Relaxed structures: Pt3Se2Te4

The amount of Bi in Pt3Se2Te4 was varied, by putting it in place of one Te atom (site 1 of 4) in cells of 54, 27 and 18 atoms. In each cell the atoms and the lattice relaxed.

Bi substituting for Te (site 1 of 4) in Pt3Se2Te4 (Cm), 4.17% Bi, relaxed in PBE (our DFT code):
54
Lattice="-5.5476 6.0044 -8.765 -5.5476 -6.0044 -8.765 -12.7048 0 -0.024" pbc="T T T"
Te -15.612 0 -17.342
Te -10.941 0 -14.907
Pt -15.552 0 -14.599
Se -13.907 -1.987 -14.262
Se -20.227 0 -14.314
Se -13.907 1.987 -14.262
Te -9.153 -1.99 -11.913
Te -15.58 0 -11.898
Te -9.153 1.99 -11.913
Pt -7.411 -3.988 -11.681
Pt -13.779 -1.996 -11.685
Pt -20.067 0 -11.729
Pt -13.779 1.996 -11.685
Pt -7.411 3.988 -11.681
Se -18.349 -1.948 -11.469
Se -18.349 1.948 -11.469
Se -12.081 -4.017 -11.42
Se -12.13 0 -11.427
Se -12.081 4.017 -11.42
Te -7.309 -3.985 -9.025
Te -13.677 -2.004 -9.013
Te -7.283 0 -9.034
Te -13.677 2.004 -9.013
Te -7.309 3.985 -9.025
Pt -18.198 -1.995 -8.873
Pt -18.198 1.995 -8.873
Pt -11.878 -4.004 -8.821
Pt -11.886 0 -8.83
Pt -11.878 4.004 -8.821
Te -16.374 0 -8.663
Te -16.413 -4.01 -8.599
Te -10.07 -1.999 -8.573
Te -10.07 1.999 -8.573
Te -16.413 4.01 -8.599
Te -5.407 -1.998 -6.154
Te -5.407 1.998 -6.154
Te -11.771 -4.002 -6.128
Te -11.758 0 -6.138
Te -11.771 4.002 -6.128
Pt -16.336 -4 -5.869
Pt -16.361 0 -5.895
Pt -16.336 4 -5.869
Pt -9.991 -2.004 -5.842
Pt -9.991 2.004 -5.842
Se -14.73 -1.964 -5.494
Se -8.343 0 -5.508
Se -14.73 1.964 -5.494
Te -9.99 -2.002 -3.148
Bi -3.779 0 -3.094
Te -9.99 2.002 -3.148
Pt -8.216 0 -2.919
Se -12.982 0 -2.689
Te -8.124 0 -0.242
Pt -12.689 0 -0.091

Bi substituting for Te (site 1 of 4) in Pt3Se2Te4 (Cm), 8.33% Bi, relaxed in PBE (our DFT code):
27
Lattice="-6.3779 -6.0124 0.0148 6.3779 -6.0124 -0.0148 -0.8449 0 8.7922" pbc="T T T"
Te 1.876 -6.012 0.142
Te 1.837 -10.031 0.201
Te 1.837 -1.994 0.201
Te 0.131 -8.017 2.623
Te -6.229 -6.012 2.641
Te 0.131 -4.007 2.623
Pt -4.47 -8.019 2.946
Pt 1.868 -6.012 2.916
Pt -4.47 -4.006 2.946
Se 3.498 -7.972 3.322
Se -2.818 -6.012 3.274
Se 3.498 -4.053 3.322
Te -4.45 -8.003 5.641
Te -4.45 -4.022 5.641
Bi 1.716 -6.012 5.701
Pt 3.656 -8.031 5.87
Pt -2.66 -6.012 5.863
Pt 3.656 -3.994 5.87
Se -0.931 -7.945 6.126
Se 5.231 -6.012 6.116
Se -0.931 -4.08 6.126
Te -2.602 -10 8.534
Te -2.584 -6.012 8.536
Te -2.602 -2.025 8.534
Pt -0.789 -8.008 8.719
Pt -7.21 -6.012 8.743
Pt -0.789 -4.016 8.719

Bi substituting for Te (site 1 of 4) in Pt3Se2Te4 (Cm), 12.5% Bi, relaxed in PBE (our DFT code):
18
Lattice="-6.351 2.0125 -0.0053 -0.0085 8.0228 0.0088 0.8064 4.0009 -8.7928" pbc="T T T"
Te -3.692 8.007 -8.659
Te -3.699 12.048 -8.574
Te -5.408 6.015 -6.176
Te -5.411 10.019 -6.172
Pt -3.667 8.011 -5.881
Pt -3.646 4.011 -5.841
Se -2.039 6.041 -5.467
Se -2.052 9.999 -5.457
Te -3.606 4.005 -3.137
Bi -3.792 7.98 -3.104
Pt -1.847 2.016 -2.926
Pt -1.86 5.997 -2.91
Se -0.021 4.066 -2.662
Se -0.273 8.009 -2.667
Te -1.735 2.029 -0.284
Te -1.76 6.005 -0.257
Pt -6.29 6.037 -0.074
Pt -6.333 10.032 -0.072

Bi substituting for Te (site 1 of 4) in Pt3Se2Te4 (Cm), 12.5% Bi, relaxed in LAK (VASP):
18
Lattice="-6.7033 2.0458 0.2292 -0.0437 8.0469 0.0398 1.1472 3.976 -9.0346" pbc="T T T"
Te -3.693 8.029 -8.671
Te -3.719 12.085 -8.562
Te -5.43 6.015 -6.193
Te -5.449 10.037 -6.171
Pt -3.718 8.025 -5.86
Pt -3.665 4.015 -5.844
Se -2.054 6.065 -5.448
Se -2.084 10.017 -5.425
Te -3.63 3.998 -3.135
Bi -3.859 7.995 -3.064
Pt -1.876 2.014 -2.916
Pt -1.909 6.013 -2.883
Se 0.016 4.105 -2.668
Se -0.315 8.038 -2.658
Te -1.721 2.032 -0.274
Te -1.771 6.007 -0.23
Pt -6.638 6.085 0.169
Pt -6.71 10.09 0.19

Bi substituting for Te (site 1 of 4) in Pt3Se2Te4 (Cm), 12.5% Bi, relaxed in r2SCAN (our DFT code):
18
Lattice="-6.3801 1.9997 0.0584 -0.0165 7.9468 0.0174 0.8912 3.9528 -8.7579" pbc="T T T"
Te -3.635 7.93 -8.573
Te -3.645 11.933 -8.489
Te -5.368 5.951 -6.103
Te -5.373 9.921 -6.096
Pt -3.611 3.969 -5.777
Pt -3.642 7.931 -5.803
Se -2.012 5.982 -5.404
Se -2.027 9.9 -5.391
Te -3.594 3.958 -3.092
Bi -3.78 7.902 -3.049
Pt -1.842 1.993 -2.885
Pt -1.863 5.94 -2.863
Se -0.005 4.038 -2.648
Se -0.273 7.934 -2.645
Te -1.72 2.009 -0.263
Te -1.751 5.945 -0.232
Pt -6.312 5.988 -0.012
Pt -6.361 9.943 -0.004
